Trigonal Hf4VSSe9 from first principles

Hf4VSSe9 was built from Hf4ZrSSe9 (P3m1; itself made from HfSe2 by substitution) by replacing Zr by V.

We optimised the atoms and lattice with plane-wave r2SCAN+D3(BJ) in our DFT code, keeping the symmetry. For comparison we relaxed it with the hybrid HSE06+D3(BJ) (our DFT code) and rVV10 (our DFT code).

Computing times, on virtual CPUs of a shared AMD EPYC server
Method | k-points | One run
r2SCAN+D3(BJ) (our DFT code) | 10×10×1 | 2.1 min on 2 CPUs
r2SCAN+D3(BJ) (VASP) | 10×10×1 | not given
rVV10 (our DFT code) | 10×10×1 | 77 s on 2 CPUs
r2SCAN+D3(BJ)-ATM (our DFT code) | 10×10×1 | 3 min on 2 CPUs
HSE06+D3(BJ) (our DFT code) | 10×10×1 | 4.2 min on 16 CPUs
PBEsol+DMFT (w2dynamics) | 10×10×1 | not given
One run is the wall time to compute the 15-atom cell from scratch, at fixed geometry with those k-points, plus any analysis of its bands, orbitals and charges, which differs between methods. DMFT's k-points and times are for primitive cells, which can have fewer atoms, and one run covers its bands and all the iterations of its loop.

The formation energy's elemental references include the S8 molecule. HSE06+D3(BJ) (our DFT code): In tests on layered crystals, this functional made a layer's own lattice about 1% too small, and put the layers about 3% too close. HSE06+D3(BJ) tends to make a metal's bands too wide and its moments too large, so a GGA is often nearer to measurement. The density of states is a broadened average over interpolated bands, and can be 20% or more from the value at the Fermi level itself. The spins were started parallel, and another order may lie lower.

Method | Formation energy (eV/atom) | Spin moment per atom (μB) | Volume per atom (Å³) | Density of states within 0.4 eV of E_F (states/eV per atom)
r2SCAN+D3(BJ) | −1.398 | 0.07 | 23.97 | 0.20
HSE06+D3(BJ) | −1.385 | 0.08 | 22.50 | 0.13
rVV10 | −1.148 | 0.07 | 24.49 | 0.28

It has no band gap in r2SCAN+D3(BJ), and the states at the Fermi level are mainly V d and Se p. It has none in HSE06+D3(BJ) either. Dynamical mean-field theory (PBEsol+DMFT in w2dynamics; U = 4.9 eV and J = 0.64 eV on V d; a static U of 3 eV on S p and 3 eV on Se p) describes the paramagnet at 600 K. Such results depend on U and J, and some true Mott insulators stay metals. The paramagnet is a metal whose quasiparticles are damped, so its mass enhancement is rough. It has a mass enhancement of 2.3 and unscreened d moments of up to 1.3 μB.

data_Hf4VSSe9
_symmetry_space_group_name_H-M 'P3m1'
_symmetry_Int_Tables_number 156
_cell_length_a 3.697
_cell_length_b 3.697
_cell_length_c 30.372
_cell_angle_alpha 90
_cell_angle_beta 90
_cell_angle_gamma 120
loop_
_atom_site_label
_atom_site_fract_x
_atom_site_fract_y
_atom_site_fract_z
S1 0 0 0.7576
Se1 0 0 0.1456
Se2 0.6667 0.3333 0.0445
Se3 0 0 0.351
Se4 0.6667 0.3333 0.2496
Se5 0 0 0.5563
Se6 0.6667 0.3333 0.455
Se7 0.6667 0.3333 0.6603
Se8 0 0 0.9405
Se9 0.6667 0.3333 0.8436
V1 0.3333 0.6667 0.7945
Hf1 0.3333 0.6667 0.9925
Hf2 0.3333 0.6667 0.1976
Hf3 0.3333 0.6667 0.403
Hf4 0.3333 0.6667 0.6084